Relaxed structures: MoGe2

The amount of Mn in MoGe2 was varied, by putting it in place of one Ge atom in cells of 27, 15 and 6 atoms. In each cell the atoms and the lattice relaxed.

MoGe2 (I4/mmm), relaxed in PBEsol (our DFT code):
{"group": "I4/mmm", "cell": {"a": 3.297, "c": 8.186}, "sites": [["Ge", "4e", 0, 0, 0.3379], ["Mo", "2a", 0, 0, 0]]}

MoGe2 (I4/mmm), relaxed in HSEsol (our DFT code):
{"group": "I4/mmm", "cell": {"a": 3.28, "c": 8.103}, "sites": [["Ge", "4e", 0, 0, 0.3385], ["Mo", "2a", 0, 0, 0]]}

Mn substituting for Ge in MoGe2 (I4/mmm), 5.56% Mn, spin-polarized, relaxed in PBEsol (our DFT code):
{"group": "I4mm", "cell": {"a": 9.864, "c": 8.224}, "sites": [["Ge", "2a", 0, 0, 0.6486], ["Ge", "8c", 0.1615, 0.1615, 0.1649], ["Ge", "8c", 0.1666, 0.1666, 0.8366], ["Ge", "8d", 0, 0.3311, 0.3386], ["Ge", "8d", 0, 0.3342, 0.6633], ["Mn", "2a", 0, 0, 0.3342], ["Mo", "2a", 0, 0, 0.9947], ["Mo", "8c", 0.1692, 0.1692, 0.503], ["Mo", "8d", 0, 0.334, 0.9992]]}

Mn substituting for Ge in MoGe2 (I4/mmm), 5.56% Mn, spin-polarized, relaxed in r2SCAN (our DFT code):
{"group": "I4mm", "cell": {"a": 9.933, "c": 8.25}, "sites": [["Ge", "2a", 0, 0, 0.6488], ["Ge", "8c", 0.1628, 0.1628, 0.1631], ["Ge", "8c", 0.1664, 0.1664, 0.8366], ["Ge", "8d", 0, 0.3301, 0.3394], ["Ge", "8d", 0, 0.3346, 0.6636], ["Mn", "2a", 0, 0, 0.3325], ["Mo", "2a", 0, 0, 0.9922], ["Mo", "8c", 0.1703, 0.1703, 0.5045], ["Mo", "8d", 0, 0.3343, 0.9995]]}

Mn substituting for Ge in MoGe2 (I4/mmm), 5.56% Mn, spin-polarized, relaxed in HSE06 (our DFT code):
{"group": "I4mm", "cell": {"a": 9.89, "c": 8.234}, "sites": [["Ge", "2a", 0, 0, 0.65], ["Ge", "8c", 0.1636, 0.1636, 0.1618], ["Ge", "8c", 0.1665, 0.1665, 0.8365], ["Ge", "8d", 0, 0.3297, 0.3398], ["Ge", "8d", 0, 0.3349, 0.6637], ["Mn", "2a", 0, 0, 0.3322], ["Mo", "2a", 0, 0, 0.9904], ["Mo", "8c", 0.1708, 0.1708, 0.5053], ["Mo", "8d", 0, 0.3344, 0.9996]]}

Mn substituting for Ge in MoGe2 (I4/mmm), 5.56% Mn, spin-polarized, relaxed in HSEsol (our DFT code):
{"group": "I4mm", "cell": {"a": 9.819, "c": 8.174}, "sites": [["Ge", "2a", 0, 0, 0.6502], ["Ge", "8c", 0.1636, 0.1636, 0.1622], ["Ge", "8c", 0.1665, 0.1665, 0.8364], ["Ge", "8d", 0, 0.3298, 0.3395], ["Ge", "8d", 0, 0.3348, 0.6638], ["Mn", "2a", 0, 0, 0.3323], ["Mo", "2a", 0, 0, 0.9911], ["Mo", "8c", 0.1707, 0.1707, 0.5051], ["Mo", "8d", 0, 0.3344, 0.9996]]}

Mn substituting for Ge in MoGe2 (I4/mmm), 10% Mn, spin-polarized, relaxed in PBEsol (our DFT code):
{"group": "I4", "cell": {"a": 7.338, "c": 8.235}, "sites": [["Ge", "2a", 0, 0, 0.6509], ["Ge", "8c", 0.0985, 0.7066, 0.1662], ["Ge", "8c", 0.1025, 0.6999, 0.8374], ["Mn", "2a", 0, 0, 0.3315], ["Mo", "2a", 0, 0, 0.9979], ["Mo", "8c", 0.098, 0.698, 0.5013]]}

Mn substituting for Ge in MoGe2 (I4/mmm), 10% Mn, spin-polarized, relaxed in r2SCAN (our DFT code):
{"group": "I4", "cell": {"a": 7.394, "c": 8.279}, "sites": [["Ge", "2a", 0, 0, 0.651], ["Ge", "8c", 0.0991, 0.705, 0.1648], ["Ge", "8c", 0.1039, 0.6993, 0.838], ["Mn", "2a", 0, 0, 0.3307], ["Mo", "2a", 0, 0, 0.9947], ["Mo", "8c", 0.0991, 0.6958, 0.5031]]}

Mn substituting for Ge in MoGe2 (I4/mmm), 10% Mn, spin-polarized, relaxed in HSE06 (our DFT code):
{"group": "I4", "cell": {"a": 7.368, "c": 8.274}, "sites": [["Ge", "2a", 0, 0, 0.6519], ["Ge", "8c", 0.0995, 0.7037, 0.1637], ["Ge", "8c", 0.1041, 0.6989, 0.8381], ["Mn", "2a", 0, 0, 0.331], ["Mo", "2a", 0, 0, 0.9929], ["Mo", "8c", 0.0998, 0.6946, 0.5042]]}

Mn substituting for Ge in MoGe2 (I4/mmm), 10% Mn, spin-polarized, relaxed in HSEsol (our DFT code):
{"group": "I4", "cell": {"a": 7.312, "c": 8.214}, "sites": [["Ge", "2a", 0, 0, 0.6522], ["Ge", "8c", 0.0994, 0.704, 0.164], ["Ge", "8c", 0.104, 0.6989, 0.8379], ["Mn", "2a", 0, 0, 0.3311], ["Mo", "2a", 0, 0, 0.9932], ["Mo", "8c", 0.0997, 0.6949, 0.5039]]}

Mn substituting for Ge in MoGe2 (I4/mmm), 25% Mn, spin-polarized, relaxed in PBEsol (our DFT code):
6
Lattice="-3.257 3.257 0 3.2698 3.2698 0 -1.6349 -1.6349 -4.1215" pbc="T T T"
Mo 1.635 1.635 -4.075
Ge 0 0 -2.825
Ge 0.006 3.263 -2.716
Mn 1.635 1.635 -1.403
Ge -1.629 1.628 -1.324
Mo 0.006 3.263 -0.022

Mn substituting for Ge in MoGe2 (I4/mmm), 25% Mn, spin-polarized, relaxed in LDA (VASP):
6
Lattice="-3.2347 3.2347 0 3.2555 3.2555 0 -1.6278 -1.6278 -4.0661" pbc="T T T"
Mo 1.628 1.628 -4.012
Ge 0 0 -2.77
Ge 0.01 3.245 -2.68
Mn 1.628 1.628 -1.378
Ge -1.617 1.617 -1.317
Mo 0.01 3.245 -0.041

Mn substituting for Ge in MoGe2 (I4/mmm), 25% Mn, spin-polarized, relaxed in r2SCAN (our DFT code):
6
Lattice="-3.2909 3.2909 0 3.2971 3.2971 0 -1.6486 -1.6486 -4.1833" pbc="T T T"
Mo -1.645 1.645 -4.175
Mo 1.649 1.649 -4.132
Ge 0 0 -2.901
Ge 0.003 3.294 -2.765
Mn 1.649 1.649 -1.435
Ge -1.645 1.645 -1.326

Mn substituting for Ge in MoGe2 (I4/mmm), 25% Mn, spin-polarized, relaxed in HSE06 (our DFT code):
6
Lattice="-3.28 3.28 0 3.2903 3.2903 0 -1.6452 -1.6452 -4.2326" pbc="T T T"
Mo -1.64 1.64 -4.2
Mo 1.645 1.645 -4.165
Ge 0 0 -2.964
Ge 0.005 3.285 -2.82
Mn 1.645 1.645 -1.454
Ge -1.64 1.64 -1.327

Mn substituting for Ge in MoGe2 (I4/mmm), 25% Mn, spin-polarized, relaxed in HSEsol (our DFT code):
6
Lattice="-3.2556 3.2556 0 3.2638 3.2638 0 -1.6319 -1.6319 -4.1866" pbc="T T T"
Mo -1.628 1.628 -4.159
Mo 1.632 1.632 -4.127
Ge 0 0 -2.918
Ge 0.004 3.26 -2.786
Mn 1.632 1.632 -1.437
Ge -1.628 1.628 -1.319
